Relaxed structures: NiSe

The crystal structure of NiSe was changed from P4/nmm to R3m, zinc blende or P63/mmc. The composition was held, and the atoms and the lattice relaxed within each structure's symmetry.

NiSe (F-43m), relaxed in rev-vdW-DF2 (VASP):
{"group": "F-43m", "cell": {"a": 5.307}, "sites": [["Ni", "4a", 0, 0, 0], ["Se", "4d", 0.25, 0.25, 0.75]]}
